Relaxed structures: TaVAsP

In TaVAsP, every Ta atom was replaced by Nb or Hf. Each began in the structure of TaVAsP, and the atoms and the lattice relaxed within its symmetry.

HfVAsP (Imm2), held on the lattice of TaVAsP, spin-polarized, relaxed in PBE (GPAW):
{"group": "Imm2", "cell": {"a": 3.306, "b": 3.349, "c": 11.326}, "sites": [["As", "2b", 0, 0.5, 0.5971], ["Hf", "2b", 0, 0.5, 0.9924], ["P", "2a", 0, 0, 0.8234], ["V", "2a", 0, 0, 0.2551]]}
